Crystal record: In3GaSb3P (Pm)

In3GaSb3P was built from In3GaSb4 (Amm2; itself made from InSb by substitution) by replacing 25% of the Sb by P in an ordered pattern.

VASP relaxed the cell in PBEsol, with PBE PAW potentials (P, Ga_d, In_d, Sb), a 450 eV cutoff, Gaussian smearing of 0.02 eV. A copy was also relaxed with the machine-learned potential MACE-MPA-0.

Computing times, on virtual CPUs of a shared server
Method | k-points | One run
PBEsol (VASP) | 6×3×3 | 1.7 min on 1 CPU
HSE06 (VASP) | 3×2×2 | 3.6 min on 2 CPUs
MACE-MPA-0 | n/a | under 1 s on 1 CPU
One run is the wall time to compute the 8-atom cell from scratch, at fixed geometry with those k-points, plus any analysis of its bands, orbitals and charges, which differs between methods.

The formation energy's elemental references include orthorhombic P. The hardness isn't simulated, but is estimated as 0.151 times the shear modulus, by Teter's empirical rule. In tests on known covalent crystals, that was typically within 20% of the measured hardness, and at times 50% off. It leaves out the hardening of real samples by alloying, dopants and other defects.

data_In3GaSb3P
_symmetry_space_group_name_H-M 'Pm'
_symmetry_Int_Tables_number 6
_cell_length_a 7.651
_cell_length_b 4.425
_cell_length_c 7.691
_cell_angle_alpha 90
_cell_angle_beta 109.46
_cell_angle_gamma 90
loop_
_atom_site_label
_atom_site_fract_x
_atom_site_fract_y
_atom_site_fract_z
Ga1 0.4767 0 0.4896
In1 0.0087 0 0.0237
In2 0.5022 0.5 0.0026
In3 0.013 0.5 0.4872
P1 0.1388 0 0.381
Sb1 0.6216 0 0.858
Sb2 0.616 0.5 0.3845
Sb3 0.123 0.5 0.8733

At 0 K, PBEsol finds no imaginary vibration at the zone centre. Its PBEsol energy of mixing from In3GaSb4 and In3GaP4 in the Amm2 structure is +40 meV/atom.

Formation energy (eV/atom): PBEsol gives −0.068, MACE-MPA-0 gives −0.127
Volume per atom (Å³): PBEsol gives 30.69, MACE-MPA-0 gives 32.04
Bulk modulus (GPa): PBEsol gives 48, MACE-MPA-0 gives 46
Vickers hardness estimate (GPa): PBEsol gives 3.3, MACE-MPA-0 gives 2.9

It has no band gap in PBEsol.